Relaxed structures from a DFT study of In on B's site in BP (F-43m)

They can include metastable forms and reference structures, such as a clean host or a free molecule. Learned potentials proposed many of the starting structures, and made any amorphous part.

A periodic cell (B26InP27), relaxed in r2SCAN:
54
Lattice="-6.8043 0 6.8043 0 6.8043 6.8043 -6.8043 6.8043 0" pbc="T T T"
B -2.302 2.306 0.007
B -4.502 4.501 0.007
B -4.537 2.267 2.275
B -0.006 2.302 2.309
B -6.797 4.504 2.309
B -2.267 4.539 2.275
B -9.103 6.811 2.31
B -4.505 6.8 2.31
P -3.402 3.403 3.402
P -5.671 5.673 3.403
P -7.936 7.938 3.403
B -6.812 2.31 4.505
B -9.068 4.541 4.544
B -4.534 4.537 4.544
B -6.804 6.805 4.545
B -9.073 9.073 4.544
B -4.539 9.07 4.544
B -6.796 11.301 4.506
P -5.673 3.405 5.671
P -7.937 5.672 5.67
P -3.4 5.674 5.671
P -10.207 7.936 5.671
P -5.67 7.938 5.67
P -7.935 10.205 5.671
B -6.804 4.541 6.811
B -9.071 6.805 6.811
B -4.537 6.805 6.811
B -11.304 9.113 6.813
B -6.804 9.07 6.811
B -9.107 11.303 6.813
P -7.935 3.405 7.935
P -10.207 5.674 7.935
P -5.67 5.673 7.936
P -7.937 7.938 7.936
P -3.401 7.937 7.935
P -10.205 10.208 7.913
P -5.672 10.206 7.935
P -12.302 8.118 8.126
P -8.109 12.299 8.125
B -4.537 4.54 9.074
B -6.804 6.805 9.076
B -9.071 9.071 9.074
P -7.934 5.675 10.206
P -10.208 7.923 10.201
P -5.673 7.936 10.205
P -12.489 10.206 10.201
P -7.923 10.209 10.2
P -10.203 12.492 10.2
B -9.111 6.816 11.308
B -11.3 13.599 11.307
P -8.144 8.152 12.277
P -12.267 12.263 12.276
P -10.206 10.207 12.481
In -6.802 6.806 13.565

A periodic cell (B26InP27, charge +2), relaxed in r2SCAN:
54
Lattice="-6.8043 0 6.8043 0 6.8043 6.8043 -6.8043 6.8043 0" pbc="T T T"
B -2.306 2.309 0.005
B -4.497 4.497 0.005
B -2.297 0.019 2.296
B -4.535 2.27 2.271
B -0.017 2.299 2.295
B -6.787 4.508 2.295
B -2.268 4.537 2.271
B -4.505 6.787 2.297
P -3.402 3.403 3.407
P -5.671 5.675 3.424
P -7.936 7.936 3.424
B -4.498 0.006 4.491
B -2.269 2.272 4.539
B -9.071 4.539 4.536
B -4.534 4.535 4.539
B -6.804 6.805 4.542
B -4.537 9.071 4.536
P -5.681 3.413 5.672
P -7.938 5.672 5.674
P -3.409 5.682 5.672
P -10.198 7.928 5.672
P -5.67 7.938 5.674
P -7.926 10.198 5.672
B -4.524 2.283 6.765
B -6.808 4.542 6.805
B -2.278 4.524 6.765
B -9.069 6.801 6.805
B -4.539 6.809 6.805
B -6.799 9.069 6.805
P -7.938 3.412 7.937
P -10.199 5.67 7.937
P -5.674 5.677 7.934
P -7.933 7.934 7.934
P -3.408 7.941 7.937
P -5.67 10.199 7.937
P -10.206 10.208 7.966
P -12.286 8.13 8.176
P -8.125 12.285 8.175
B -4.547 4.548 9.066
B -6.804 6.805 9.067
B -9.061 9.062 9.066
P -7.933 5.675 10.203
P -10.2 7.933 10.216
P -5.675 7.936 10.202
P -12.481 10.209 10.214
P -7.931 10.206 10.214
P -10.211 12.482 10.216
B -6.805 4.499 11.296
B -9.109 6.801 11.296
B -6.803 9.112 11.296
P -8.152 8.16 12.287
P -12.259 12.253 12.285
P -10.206 10.207 12.492
In -6.801 6.806 13.556

A periodic cell (B26InP27, charge +1, atomic moments summing to 0.7 μB), relaxed in r2SCAN:
54
Lattice="-6.8043 0 6.8043 0 6.8043 6.8043 -6.8043 6.8043 0" pbc="T T T"
B -2.307 2.307 0.005
B -4.501 4.497 0.005
B -2.302 0.013 2.303
B -4.538 2.268 2.272
B -0.016 2.301 2.302
B -6.793 4.504 2.302
B -2.27 4.537 2.272
B -4.507 6.792 2.303
P -3.404 3.402 3.402
P -5.673 5.672 3.412
P -7.939 7.936 3.412
B -2.272 2.27 4.54
B -9.071 4.54 4.539
B -4.536 4.535 4.54
B -6.806 6.804 4.543
B -4.541 9.069 4.539
P -5.68 3.408 5.669
P -7.94 5.672 5.67
P -3.408 5.678 5.669
P -10.205 7.931 5.669
P -5.672 7.937 5.67
P -7.932 10.2 5.669
B -4.515 2.295 6.786
B -6.808 4.541 6.807
B -2.294 4.509 6.785
B -9.072 6.802 6.807
B -4.54 6.806 6.807
B -6.804 9.068 6.807
P -7.94 3.408 7.933
P -10.205 5.67 7.933
P -5.675 5.674 7.933
P -7.937 7.935 7.933
P -3.407 7.938 7.933
P -10.208 10.206 7.938
P -5.673 10.201 7.933
P -12.299 8.121 8.152
P -8.119 12.291 8.153
B -4.545 4.543 9.068
B -6.806 6.804 9.07
B -9.068 9.065 9.068
P -7.936 5.674 10.201
P -10.207 7.927 10.205
P -5.676 7.935 10.201
P -12.487 10.206 10.204
P -7.93 10.206 10.205
P -10.21 12.486 10.206
B -9.113 6.807 11.3
B -4.5 6.801 11.3
B -6.81 9.112 11.301
B -13.607 11.301 11.301
P -8.151 8.156 12.28
P -12.265 12.257 12.28
P -10.208 10.207 12.483
In -6.808 6.804 13.558

A periodic cell (B63InP64, charge +1, atomic moments summing to 0.7 μB), relaxed in r2SCAN:
128
Lattice="-9.0723 0 9.0723 0 9.0723 9.0723 -9.0723 9.0723 0" pbc="T T T"
B -4.538 4.537 0.005
B -6.752 6.753 0
B -2.312 0.005 2.312
B -4.537 2.268 2.268
B -6.803 4.532 2.269
B -2.268 4.538 2.268
B -9.071 6.754 2.319
B -4.535 6.803 2.269
P -3.401 3.4 3.4
P -5.671 5.67 3.401
P -7.939 7.939 3.41
P -10.202 10.206 3.409
B -4.536 0.012 4.536
B -6.805 2.268 4.535
B -2.268 2.268 4.537
B -9.068 4.537 4.534
B -4.536 4.535 4.535
B -0.006 4.537 4.538
B -11.338 6.805 4.54
B -6.803 6.803 4.538
B -2.269 6.803 4.534
B -9.071 9.072 4.542
B -4.537 9.071 4.536
B -6.803 11.342 4.54
P -5.672 3.401 5.67
P -7.939 5.672 5.671
P -3.403 5.669 5.67
P -10.206 7.939 5.673
P -5.672 7.939 5.671
P -12.472 10.206 5.672
P -7.937 10.207 5.673
P -10.206 12.471 5.671
B -6.76 0.005 6.759
B -4.535 2.268 6.804
B -11.341 4.543 6.803
B -6.804 4.538 6.804
B -2.27 4.532 6.802
B -13.604 6.805 6.806
B -9.071 6.806 6.806
B -4.538 6.803 6.803
B 0 6.753 6.751
B -11.338 9.073 6.806
B -6.805 9.072 6.805
B -9.072 11.338 6.805
B -4.54 11.341 6.803
B -6.804 13.605 6.804
P -7.941 3.408 7.939
P -10.207 5.674 7.938
P -5.673 5.672 7.937
P -12.471 7.939 7.939
P -7.939 7.939 7.939
P -3.41 7.939 7.937
P -14.736 10.206 7.942
P -10.206 10.205 7.939
P -5.673 10.207 7.937
P -12.474 12.471 7.938
P -7.938 12.469 7.937
P -10.206 14.729 7.938
In -9.074 0.021 9.07
B -9.072 4.543 9.072
B -4.534 4.537 9.066
B -11.339 6.806 9.073
B -6.805 6.806 9.071
B -2.32 6.753 9.072
B -13.603 9.072 9.073
B -9.072 9.072 9.073
B -4.542 9.072 9.071
B -11.339 11.339 9.072
B -6.805 11.339 9.073
B -15.821 11.399 9.078
B -9.072 13.602 9.072
P -10.205 3.408 10.204
P -12.473 5.671 10.206
P -7.938 5.674 10.206
P -14.735 7.939 10.206
P -10.207 7.939 10.206
P -5.674 7.939 10.205
P -12.472 10.206 10.207
P -7.939 10.206 10.205
P -3.409 10.206 10.201
P -14.713 12.505 10.202
P -10.207 12.469 10.207
P -5.671 12.471 10.206
P -12.505 14.71 10.201
P -7.938 14.729 10.205
P -16.805 10.402 10.413
P -10.398 16.8 10.399
B -6.803 4.544 11.341
B -9.073 6.806 11.339
B -4.54 6.805 11.338
B -11.34 9.072 11.34
B -6.806 9.073 11.338
B -13.604 11.342 11.341
B -9.072 11.339 11.339
B -11.341 13.605 11.341
B -15.821 9.075 11.396
B -18.138 11.399 11.396
P -10.207 5.672 12.472
P -12.474 7.938 12.473
P -7.939 7.938 12.47
P -14.712 10.2 12.504
P -10.208 10.206 12.471
P -5.673 10.207 12.471
P -17.014 12.505 12.504
P -12.474 12.473 12.474
P -7.939 12.472 12.473
P -14.743 14.743 12.473
P -10.201 14.711 12.504
P -12.5 17.009 12.5
B -6.806 6.805 13.604
B -9.074 9.072 13.602
B -11.341 11.341 13.604
B -13.608 13.612 13.609
P -10.207 7.939 14.733
P -12.505 10.2 14.711
P -7.943 10.206 14.735
P -14.743 12.472 14.743
P -10.202 12.505 14.712
P -17.016 14.71 14.711
P -12.473 14.744 14.743
P -14.717 17.009 14.716
B -11.396 9.076 15.82
B -9.079 11.397 15.821
P -10.413 10.403 16.804
P -16.817 16.798 16.816
P -12.504 12.505 17.014
P -14.712 14.71 17.015
B -11.395 11.398 18.137

A periodic cell (B63InP64), relaxed in r2SCAN:
128
Lattice="-9.0723 0 9.0723 0 9.0723 9.0723 -9.0723 9.0723 0" pbc="T T T"
P -3.402 3.402 3.4
P -5.67 5.67 3.4
P -7.939 7.939 3.404
P -10.206 10.206 3.408
B -2.27 2.269 4.537
B -4.536 4.537 4.534
B -11.341 6.804 4.541
B -6.804 6.804 4.535
B -9.072 9.072 4.538
B -6.805 11.34 4.538
P -5.67 3.402 5.668
P -7.939 5.669 5.667
P -3.402 5.67 5.668
P -10.205 7.938 5.671
P -5.669 7.938 5.667
P -12.476 10.204 5.667
P -7.939 10.205 5.671
P -10.206 12.476 5.667
B -4.533 2.269 6.801
B -11.34 4.541 6.802
B -6.803 4.539 6.801
B -2.269 4.534 6.802
B -13.601 6.804 6.801
B -9.071 6.804 6.803
B -4.538 6.804 6.802
B -11.34 9.073 6.802
B -6.805 9.071 6.802
B -9.074 11.34 6.802
B -4.54 11.34 6.802
B -6.804 13.601 6.801
P -7.939 3.41 7.937
P -10.206 5.673 7.936
P -5.669 5.669 7.938
P -12.471 7.938 7.937
P -7.938 7.938 7.937
P -3.407 7.94 7.937
P -14.734 10.206 7.936
P -10.207 10.206 7.937
P -5.673 10.206 7.936
P -12.476 12.476 7.938
P -7.939 12.471 7.937
P -10.206 14.737 7.936
In -9.072 0.003 9.068
B -9.072 4.542 9.07
B -4.535 4.538 9.072
B -11.34 6.805 9.072
B -6.804 6.804 9.07
B -13.604 9.072 9.07
B -9.072 9.073 9.071
B -4.541 9.072 9.07
B -11.34 11.341 9.07
B -6.804 11.341 9.072
B -15.821 11.395 9.074
B -9.072 13.605 9.07
B -11.394 15.822 9.075
P -10.205 3.41 10.203
P -12.476 5.669 10.203
P -7.938 5.673 10.204
P -14.737 7.939 10.203
P -10.206 7.938 10.205
P -5.673 7.938 10.204
P -12.472 10.206 10.205
P -7.938 10.206 10.205
P -3.41 10.206 10.203
P -14.714 12.503 10.198
P -10.206 12.472 10.204
P -5.669 12.476 10.203
P -12.502 14.715 10.201
P -7.939 14.737 10.203
P -16.813 10.408 10.401
P -10.41 16.811 10.406
B -11.342 4.539 11.339
B -6.804 4.541 11.338
B -13.607 6.805 11.338
B -9.073 6.804 11.338
B -4.543 6.804 11.339
B -11.34 9.072 11.338
B -6.804 9.073 11.338
B -13.604 11.341 11.338
B -9.071 11.341 11.338
B -4.539 11.342 11.339
B -11.341 13.602 11.339
B -6.804 13.607 11.338
B -9.068 2.323 11.393
B -15.824 9.079 11.39
B -2.324 9.069 11.394
B -9.078 15.823 11.391
P -10.205 5.669 12.474
P -12.476 7.939 12.473
P -7.938 7.938 12.469
P -14.715 10.2 12.5
P -10.206 10.206 12.47
P -5.668 10.204 12.474
P -17.017 12.503 12.501
P -12.474 12.472 12.472
P -7.939 12.476 12.474
P -14.743 14.741 12.472
P -10.203 14.715 12.5
P -12.502 17.014 12.5
B -9.07 4.537 13.608
B -11.341 6.804 13.605
B -6.803 6.804 13.599
B -13.609 9.074 13.606
B -9.072 9.072 13.601
B -4.536 9.069 13.606
B -11.34 11.341 13.602
B -6.803 11.342 13.603
B -13.609 13.607 13.607
B -9.074 13.611 13.605
P -10.205 7.939 14.734
P -12.503 10.2 14.711
P -7.939 10.206 14.732
P -14.743 12.471 14.741
P -10.2 12.504 14.711
P -17.014 14.714 14.712
P -12.473 14.741 14.741
P -14.714 17.014 14.712
B -11.393 9.079 15.821
B -6.748 9.069 15.818
B -9.077 11.395 15.819
B -18.139 15.823 15.82
P -10.404 10.407 16.811
P -16.808 16.811 16.804
P -12.503 12.503 17.015
P -14.715 14.715 17.011
B -11.395 11.395 18.138
B -13.61 13.61 18.139
B -15.823 15.823 18.136

A periodic cell (B26InP27, charge +2), relaxed in HSE06:
54
Lattice="-6.8043 0 6.8043 0 6.8043 6.8043 -6.8043 6.8043 0" pbc="T T T"
B -2.307 2.31 0.006
B -4.496 4.496 0.006
B -2.299 0.022 2.297
B -4.535 2.269 2.273
B -0.019 2.302 2.296
B -6.784 4.505 2.296
B -2.268 4.537 2.273
B -4.504 6.785 2.297
P -3.401 3.403 3.404
P -5.672 5.675 3.425
P -7.935 7.936 3.425
B -4.5 0.007 4.492
B -2.27 2.273 4.539
B -9.071 4.539 4.537
B -4.533 4.534 4.539
B -6.804 6.805 4.545
B -4.536 9.072 4.537
P -5.684 3.416 5.669
P -7.938 5.672 5.672
P -3.412 5.686 5.669
P -10.195 7.925 5.669
P -5.669 7.939 5.672
P -7.923 10.195 5.669
B -4.529 2.278 6.756
B -6.808 4.544 6.806
B -2.274 4.528 6.756
B -9.067 6.801 6.806
B -4.54 6.81 6.806
B -6.799 9.067 6.806
P -7.939 3.414 7.933
P -10.197 5.669 7.933
P -5.675 5.678 7.931
P -7.932 7.933 7.931
P -3.411 7.942 7.933
P -5.668 10.196 7.933
P -10.206 10.207 7.974
P -12.282 8.135 8.185
P -8.13 12.28 8.185
B -4.549 4.55 9.068
B -6.804 6.805 9.068
B -9.059 9.06 9.068
P -7.932 5.675 10.199
P -10.199 7.933 10.216
P -5.675 7.936 10.199
P -12.481 10.21 10.214
P -7.931 10.205 10.214
P -10.212 12.482 10.216
B -6.805 4.501 11.297
B -9.107 6.8 11.296
B -6.802 9.11 11.297
P -8.147 8.156 12.292
P -12.265 12.259 12.292
P -10.206 10.207 12.49
In -6.804 6.805 13.557

A periodic cell (B26InP27, charge +1, net moment 1 μB), relaxed in HSE06:
54
Lattice="-6.8043 0 6.8043 0 6.8043 6.8043 -6.8043 6.8043 0" pbc="T T T"
B -2.307 2.308 0.006
B -4.501 4.497 0.006
B -2.302 0.015 2.304
B -4.539 2.267 2.273
B -0.017 2.302 2.303
B -6.791 4.503 2.303
B -2.27 4.537 2.273
B -4.506 6.79 2.304
P -3.404 3.402 3.401
P -5.674 5.673 3.414
P -7.939 7.936 3.414
B -2.272 2.27 4.541
B -9.072 4.538 4.539
B -4.536 4.534 4.541
B -6.806 6.804 4.545
B -4.54 9.07 4.539
P -5.682 3.41 5.667
P -7.941 5.671 5.668
P -3.41 5.68 5.667
P -10.203 7.928 5.667
P -5.672 7.938 5.668
P -7.93 10.198 5.667
B -4.517 2.292 6.782
B -6.809 4.542 6.807
B -2.291 4.512 6.782
B -9.071 6.802 6.808
B -4.541 6.807 6.808
B -6.804 9.067 6.807
P -7.94 3.41 7.931
P -10.204 5.67 7.931
P -5.675 5.674 7.931
P -7.937 7.934 7.931
P -3.409 7.939 7.931
P -10.208 10.206 7.941
P -5.672 10.199 7.931
P -12.299 8.121 8.156
P -8.118 12.292 8.155
B -4.545 4.544 9.07
B -6.806 6.804 9.07
B -9.067 9.065 9.07
P -7.936 5.674 10.199
P -10.206 7.927 10.205
P -5.677 7.934 10.199
P -12.487 10.207 10.204
P -7.929 10.206 10.204
P -10.21 12.486 10.205
B -6.803 4.498 11.302
B -9.111 6.807 11.3
B -4.501 6.802 11.3
B -6.809 9.111 11.302
P -8.147 8.151 12.284
P -12.27 12.262 12.284
P -10.208 10.206 12.482
In -6.807 6.804 13.557

A periodic cell (B26InP27), relaxed in HSE06:
54
Lattice="-6.8043 0 6.8043 0 6.8043 6.8043 -6.8043 6.8043 0" pbc="T T T"
B -2.301 2.306 0.007
B -4.502 4.501 0.007
B -4.537 2.267 2.275
B -0.006 2.303 2.309
B -6.798 4.504 2.309
B -2.266 4.539 2.275
B -9.103 6.81 2.31
B -4.504 6.801 2.31
P -3.401 3.403 3.401
P -5.671 5.673 3.404
P -7.936 7.937 3.404
B -6.811 2.309 4.505
B -9.069 4.54 4.543
B -4.535 4.538 4.544
B -6.804 6.806 4.545
B -9.073 9.073 4.544
B -4.539 9.07 4.543
B -6.796 11.301 4.505
P -5.673 3.406 5.671
P -7.938 5.672 5.669
P -3.401 5.675 5.671
P -10.207 7.936 5.671
P -5.67 7.938 5.669
P -7.934 10.205 5.671
B -6.804 4.542 6.811
B -9.07 6.805 6.81
B -4.537 6.806 6.81
B -11.305 9.113 6.814
B -6.803 9.069 6.811
B -9.107 11.302 6.814
P -7.935 3.406 7.934
P -10.206 5.674 7.934
P -5.67 5.673 7.935
P -7.938 7.938 7.935
P -3.401 7.937 7.934
P -10.206 10.208 7.914
P -5.672 10.205 7.934
P -12.306 8.113 8.121
P -8.106 12.302 8.121
B -4.537 4.539 9.074
B -6.804 6.805 9.075
B -9.071 9.071 9.074
P -7.934 5.675 10.204
P -10.208 7.923 10.201
P -5.673 7.935 10.204
P -12.488 10.206 10.201
P -7.923 10.209 10.201
P -10.204 12.492 10.201
B -9.11 6.816 11.308
B -11.301 13.599 11.308
P -8.138 8.145 12.282
P -12.273 12.27 12.282
P -10.206 10.207 12.482
In -6.803 6.806 13.569

A periodic cell (B26InP27, charge +2), relaxed in DD-RSH-CAM:
54
Lattice="-6.8043 0 6.8043 0 6.8043 6.8043 -6.8043 6.8043 0" pbc="T T T"
B -2.304 2.308 0.006
B -4.499 4.499 0.006
B -2.299 0.023 2.297
B -4.535 2.269 2.272
B -0.02 2.302 2.296
B -6.783 4.505 2.296
B -2.268 4.537 2.272
B -4.504 6.784 2.298
P -3.401 3.403 3.404
P -5.672 5.675 3.426
P -7.935 7.935 3.426
B -4.5 0.009 4.492
B -2.27 2.273 4.538
B -9.072 4.537 4.538
B -4.533 4.533 4.538
B -6.804 6.806 4.546
B -4.535 9.073 4.538
P -5.684 3.416 5.67
P -7.939 5.671 5.672
P -3.413 5.685 5.67
P -10.194 7.926 5.67
P -5.668 7.94 5.672
P -7.923 10.194 5.67
B -4.525 2.282 6.757
B -6.808 4.544 6.806
B -2.278 4.525 6.757
B -9.067 6.801 6.806
B -4.54 6.81 6.806
B -6.799 9.066 6.806
P -7.939 3.414 7.933
P -10.197 5.669 7.933
P -5.675 5.678 7.932
P -7.933 7.933 7.932
P -3.411 7.942 7.933
P -5.669 10.196 7.933
P -10.206 10.207 7.973
P -12.275 8.142 8.19
P -8.137 12.274 8.188
B -4.549 4.55 9.069
B -6.804 6.805 9.067
B -9.058 9.06 9.069
P -7.932 5.675 10.198
P -10.2 7.932 10.218
P -5.676 7.935 10.198
P -12.482 10.209 10.215
P -7.929 10.206 10.215
P -10.212 12.483 10.218
B -6.807 4.5 11.296
B -9.108 6.798 11.296
B -6.801 9.11 11.296
P -8.147 8.156 12.288
P -12.264 12.259 12.288
P -10.206 10.207 12.495
In -6.804 6.805 13.539

A periodic cell (B26InP27, charge +1, net moment 1 μB), relaxed in DD-RSH-CAM:
54
Lattice="-6.8043 0 6.8043 0 6.8043 6.8043 -6.8043 6.8043 0" pbc="T T T"
B -2.306 2.306 0.006
B -4.503 4.498 0.006
B -2.302 0.016 2.304
B -4.539 2.267 2.273
B -0.018 2.302 2.303
B -6.79 4.503 2.303
B -2.27 4.537 2.273
B -4.506 6.788 2.304
P -3.404 3.402 3.4
P -5.674 5.673 3.415
P -7.938 7.936 3.415
B -2.273 2.27 4.541
B -9.074 4.537 4.539
B -4.536 4.534 4.541
B 0 4.498 4.498
B -6.806 6.804 4.547
B -4.539 9.072 4.539
P -5.682 3.411 5.668
P -7.942 5.67 5.667
P -3.41 5.681 5.668
P -10.202 7.928 5.667
P -5.671 7.939 5.667
P -7.93 10.197 5.667
B -4.516 2.294 6.781
B -6.809 4.543 6.808
B -2.293 4.51 6.781
B -9.07 6.802 6.808
B -4.542 6.807 6.808
B -6.804 9.066 6.808
P -7.94 3.41 7.93
P -10.203 5.67 7.931
P -5.674 5.674 7.932
P -7.938 7.935 7.932
P -3.409 7.939 7.931
P -10.209 10.207 7.94
P -5.673 10.198 7.93
P -12.292 8.127 8.16
P -8.124 12.286 8.16
B -4.545 4.544 9.071
B -6.806 6.804 9.069
B -9.068 9.065 9.071
P -7.935 5.675 10.198
P -10.207 7.925 10.206
P -5.677 7.934 10.199
P -12.489 10.207 10.205
P -7.927 10.206 10.205
P -10.21 12.488 10.206
B -9.111 6.805 11.3
B -4.502 6.803 11.301
B -6.808 9.111 11.302
P -8.148 8.153 12.28
P -12.269 12.261 12.281
P -10.208 10.207 12.486
In -6.806 6.803 13.544

A periodic cell (B26InP27), relaxed in DD-RSH-CAM:
54
Lattice="-6.8043 0 6.8043 0 6.8043 6.8043 -6.8043 6.8043 0" pbc="T T T"
B -2.302 2.306 0.007
B -4.502 4.501 0.007
B -4.537 2.267 2.275
B -0.006 2.302 2.309
B -6.797 4.504 2.309
B -2.267 4.539 2.275
B -9.103 6.811 2.31
B -4.505 6.8 2.31
P -3.402 3.403 3.402
P -5.671 5.673 3.403
P -7.936 7.938 3.403
B -6.812 2.31 4.505
B -9.068 4.541 4.544
B -4.534 4.537 4.544
B -6.804 6.805 4.545
B -9.073 9.073 4.544
B -4.539 9.07 4.544
B -6.796 11.301 4.506
P -5.673 3.405 5.671
P -7.937 5.672 5.67
P -3.4 5.674 5.671
P -10.207 7.936 5.671
P -5.67 7.938 5.67
P -7.935 10.205 5.671
B -6.804 4.541 6.811
B -9.071 6.805 6.811
B -4.537 6.805 6.811
B -11.304 9.113 6.813
B -6.804 9.07 6.811
B -9.107 11.303 6.813
P -7.935 3.405 7.935
P -10.207 5.674 7.935
P -5.67 5.673 7.936
P -7.937 7.938 7.936
P -3.401 7.937 7.935
P -10.205 10.208 7.913
P -5.672 10.206 7.935
P -12.302 8.118 8.126
P -8.109 12.299 8.125
B -4.537 4.54 9.074
B -6.804 6.805 9.076
B -9.071 9.071 9.074
P -7.934 5.675 10.206
P -10.208 7.923 10.201
P -5.673 7.936 10.205
P -12.489 10.206 10.201
P -7.923 10.209 10.2
P -10.203 12.492 10.2
B -9.111 6.816 11.308
B -11.3 13.599 11.307
P -8.144 8.152 12.277
P -12.267 12.263 12.276
P -10.206 10.207 12.481
In -6.802 6.806 13.565
